Relaxed structures: Ti6CN

One point defect at a time was put into Ti6CN: N vacancy; Ti vacancy; N interstitial. The perfect cell has 48 atoms. Its lattice was held, and the atoms relaxed.

A neutral N vacancy in Ti6CN (P-31c), 48-atom cell, relaxed in r2SCAN:
{"group": "R-3", "cell": {"a": 8.969, "c": 29.156}, "sites": [["C", "18f", 0.0001, 0.3331, 0.2502], ["N", "3b", 0, 0, 0.5], ["N", "6c", 0, 0, 0.1664], ["N", "6c", 0, 0, 0.3336], ["Ti", "18f", 0.1032, 0.8856, 0.4588], ["Ti", "18f", 0.1036, 0.8859, 0.7922], ["Ti", "18f", 0.1039, 0.886, 0.1251], ["Ti", "18f", 0.1044, 0.217, 0.292], ["Ti", "18f", 0.1053, 0.2202, 0.6259], ["Ti", "18f", 0.1059, 0.2205, 0.9593]]}

A neutral N vacancy in Ti6CN (P-31c), 48-atom cell, relaxed in PBEsol:
{"group": "R-3", "cell": {"a": 8.884, "c": 28.973}, "sites": [["C", "18f", 0, 0.3329, 0.7497], ["N", "3b", 0, 0, 0.5], ["N", "6c", 0, 0, 0.1663], ["N", "6c", 0, 0, 0.3335], ["Ti", "18f", 0.1038, 0.218, 0.4588], ["Ti", "18f", 0.1045, 0.218, 0.7923], ["Ti", "18f", 0.1049, 0.2184, 0.1251], ["Ti", "18f", 0.1056, 0.888, 0.2921], ["Ti", "18f", 0.106, 0.8861, 0.9594], ["Ti", "18f", 0.1063, 0.8858, 0.6259]]}

A neutral Ti vacancy in Ti6CN (P-31c), 48-atom cell, relaxed in r2SCAN:
47
Lattice="0 -8.9688 0 7.7672 4.4844 0 -2.5891 4.4844 9.7185" pbc="T T T"
N 2.574 -4.52 0.006
N 5.221 -0.103 0.047
Ti 1.639 -5.929 1.208
Ti 4.231 -4.49 1.182
Ti 1.78 -3.005 1.197
Ti 4.239 -1.475 1.248
Ti 1.625 -0.017 1.211
Ti 6.927 -0.024 1.227
Ti 4.437 1.474 1.212
Ti 6.93 3.016 1.171
C -0.081 -6.074 2.409
C 2.533 -1.461 2.424
C 5.218 3.079 2.386
Ti 0.931 -4.535 3.643
Ti 3.489 -0.018 3.648
Ti 5.97 1.525 3.64
Ti 3.485 3.073 3.618
Ti 3.393 -2.939 3.669
Ti 0.859 -1.462 3.674
Ti 6.044 -1.439 3.674
Ti 0.836 1.511 3.658
Ti 6.109 4.468 3.655
N 2.613 -4.466 4.845
N 0.034 0.02 4.862
N 5.183 0.038 4.855
Ti -0.879 -4.432 6.043
Ti 1.806 3.005 6.048
Ti 4.304 4.526 6.042
Ti 1.697 -3.057 6.079
Ti -0.799 -1.471 6.06
Ti 4.394 -1.46 6.065
Ti 1.71 0.017 6.069
Ti 4.292 1.445 6.082
Ti -0.89 1.451 6.055
C -0.02 -2.994 7.307
C 2.561 1.481 7.293
C 5.156 5.981 7.284
Ti -1.739 -3.061 8.52
Ti 0.814 -1.529 8.547
Ti -1.674 0.036 8.509
Ti 3.481 0.046 8.534
Ti 0.881 1.414 8.525
Ti -1.752 2.961 8.505
Ti 3.4 2.99 8.462
Ti 0.902 4.537 8.549
Ti 3.472 5.899 8.543
N 5.163 -0.003 9.696

A neutral Ti vacancy in Ti6CN (P-31c), 48-atom cell, relaxed in PBEsol:
47
Lattice="0 -8.8843 0 7.694 4.4421 0 -2.5647 4.4421 9.6577" pbc="T T T"
N 2.556 -4.469 0.006
N 5.164 -0.081 0.043
Ti 1.647 -5.877 1.202
Ti 4.21 -4.44 1.179
Ti 1.758 -2.972 1.186
Ti 4.219 -1.464 1.24
Ti 1.615 -0.012 1.201
Ti 6.862 -0.03 1.212
Ti 4.382 1.465 1.2
Ti 6.868 2.998 1.16
C -0.062 -6.029 2.393
C 2.518 -1.451 2.409
C 5.172 3.033 2.374
Ti 0.908 -4.5 3.616
Ti 3.362 -2.921 3.647
Ti 5.986 -1.438 3.642
Ti 3.446 -0.013 3.63
Ti 0.84 1.481 3.64
Ti 5.921 1.498 3.62
Ti 3.458 3.045 3.601
Ti 6.042 4.443 3.62
Ti 0.849 -1.453 3.652
N 2.574 -4.43 4.815
N 0.017 0.009 4.831
N 5.13 0.024 4.821
Ti -0.878 -4.392 6.008
Ti 1.682 -3.021 6.037
Ti -0.809 -1.463 6.023
Ti 4.339 -1.453 6.025
Ti 1.687 0.015 6.031
Ti -0.874 1.443 6.015
Ti 4.254 1.432 6.038
Ti 1.779 2.971 6.012
Ti 4.255 4.481 6.002
C 2.545 1.466 7.25
C 5.114 5.923 7.237
C -0.017 -2.965 7.261
Ti 3.376 2.968 8.42
Ti -1.723 -3.016 8.472
Ti 0.815 -1.507 8.493
Ti -1.659 0.031 8.455
Ti 3.446 0.043 8.492
Ti 0.867 1.415 8.472
Ti -1.737 2.942 8.451
Ti 0.888 4.487 8.498
Ti 3.439 5.852 8.487
N 5.116 0.019 9.643

A neutral N interstitial in Ti6CN (P-31c), 48-atom cell, relaxed in r2SCAN:
{"group": "R32", "cell": {"a": 8.969, "c": 29.156}, "sites": [["C", "3a", 0, 0, 0], ["C", "6c", 0, 0, 0.3334], ["C", "9e", 0, 0.6652, 0.5], ["N", "3b", 0, 0, 0.5], ["N", "18f", 0.0014, 0.3372, 0.2497], ["Ti", "18f", 0.1027, 0.5478, 0.5419], ["Ti", "18f", 0.1028, 0.2194, 0.7088], ["Ti", "18f", 0.1033, 0.2194, 0.3753], ["Ti", "18f", 0.1041, 0.2191, 0.0422], ["Ti", "18f", 0.1066, 0.5541, 0.8768], ["Ti", "18f", 0.1102, 0.2217, 0.5404]]}

A neutral N interstitial in Ti6CN (P-31c), 48-atom cell, relaxed in PBEsol:
{"group": "R32", "cell": {"a": 8.884, "c": 28.973}, "sites": [["C", "3b", 0, 0, 0.5], ["C", "6c", 0, 0, 0.1669], ["C", "9d", 0, 0.6641, 0], ["N", "3a", 0, 0, 0], ["N", "18f", 0.0015, 0.3372, 0.7497], ["Ti", "18f", 0.1039, 0.2198, 0.8752], ["Ti", "18f", 0.1042, 0.2202, 0.2089], ["Ti", "18f", 0.1044, 0.5483, 0.042], ["Ti", "18f", 0.1051, 0.2196, 0.5421], ["Ti", "18f", 0.1071, 0.5542, 0.3768], ["Ti", "18f", 0.1106, 0.2217, 0.0405]]}
